Computed properties of NaAu2CdGe2 (Imm2)

The starting structure is that of NaAuGe (Imm2), with half of the Na replaced by Cd in one ordered arrangement.

Method
Structure relaxed by PBE in the program GPAW. Relaxed separately: the machine-learned potential PET-OMat-S.

Computing times, on virtual CPUs of a shared server
Method | k-points | One run
PBE (GPAW) | 9×9×9 | 3.1 min on 2 CPUs
PET-OMat-S | n/a | under 1 s on 1 CPU
One run is the wall time to compute the 6-atom cell from scratch, at fixed geometry with those k-points, plus any analysis of its bands, orbitals and charges, which differs between methods.

The density of states is a broadened average over interpolated bands, and can be 20% or more from the value at the Fermi level itself.

Structure
The crystal is orthorhombic (Imm2). Its primitive cell in extended XYZ format, in Å:
6
Lattice="-2.1447 3.578 4.0936 2.1447 -3.578 4.0936 2.1447 3.578 -4.0936" pbc="T T T"
Na 2.145 0 1.651
Ge 2.145 1.287 -1.429
Ge 0 2.291 2.665
Cd 0 0 4.81
Au 0 1.72 0.073
Au 0 5.436 0.073

Stability
At 0 K, PBE finds no imaginary vibration at the zone centre.

Properties
Formation energy (eV/atom): PBE gives −0.179, PET-OMat-S gives −0.174
Volume per atom (Å³): PBE gives 20.94, PET-OMat-S gives 21.20
Bulk modulus (GPa): PBE gives 48, PET-OMat-S gives 46
Density of states at E_F (states/eV per atom): PBE gives 0.27
Shear modulus (GPa): PBE gives 16, PET-OMat-S gives 14
Highest phonon at Γ (cm⁻¹): PBE gives 199, PET-OMat-S gives 180

It has no band gap in PBE. Local-orbital PBEsol in the program SIESTA disagrees on the bulk modulus, giving 72 GPa.